Crystal record: CaSbAsO6 (P-31m)

CaSbAsO6 was derived from SrSbAsO6 (P312) by rearranging the As and Sb atoms into a pattern of space group P-31m, then replacing Sr by Ca.

The geometry is from r2SCAN (VASP, 520 eV cutoff) under symmetry constraints. Single-point runs followed with G0W0@r2SCAN (VASP). Values from PBEsol (Quantum ESPRESSO) follow a separate relaxation.

Computing times, on virtual CPUs of a shared Intel Xeon server
Method | k-points | One run
r2SCAN (VASP) | 5×5×2 | not given
PBEsol (Quantum ESPRESSO) | 5×5×2 | 2.4 min on 4 CPUs
OFR2 (VASP) | 5×5×2 | not given
mBJ (VASP) | 5×5×2 | not given
r2SCANh (VASP) | 3×3×1 | not given
HSE06 (VASP) | 4×4×2 | not given
G0W0@r2SCAN (VASP) | 3×3×2 | not given
One run is the wall time to compute the 18-atom cell from scratch, at fixed geometry with those k-points, plus any analysis of its bands, orbitals and charges, which differs between methods. Semilocal runs correct the energies, forces and stresses of HSE06 (VASP) for a coarse k-mesh, and a single run's time leaves them out.

The G0W0@r2SCAN gap is rough, as its basis and k-mesh aren't fully converged. Spin-orbit coupling is left out of the properties listed below, though the crystal holds Sb.

Property | Method and value
Band gap (eV) | r2SCAN gives 3.53, G0W0@r2SCAN gives 5.51, PBEsol gives 2.76
Formation energy (eV/atom) | r2SCAN gives −2.016, PBEsol gives −1.841
Volume per atom (Å³) | r2SCAN gives 12.51, PBEsol gives 12.59
Harmonic-mean electron mass (m_e) | r2SCAN gives 0.514, PBEsol gives 0.487

In r2SCAN the gap is indirect; the valence edge is mainly O p; the conduction edge is mainly O p, As s and O s. mBJ in the program VASP disagrees on the harmonic-mean electron mass, giving 0.750 m_e.

At 0 K, the machine-learned potential MACE-MPA-0 finds no imaginary vibration in a supercell of 72 atoms.

data_CaSbAsO6
_symmetry_space_group_name_H-M 'P-31m'
_symmetry_Int_Tables_number 162
_cell_length_a 5.05
_cell_length_b 5.05
_cell_length_c 10.197
_cell_angle_alpha 90
_cell_angle_beta 90
_cell_angle_gamma 120
loop_
_atom_site_label
_atom_site_fract_x
_atom_site_fract_y
_atom_site_fract_z
O1 0 0.6164 0.1003
O2 0 0.3609 0.3902
As1 0.3333 0.6667 0
Sb1 0.3333 0.6667 0.5
Ca1 0 0 0.2418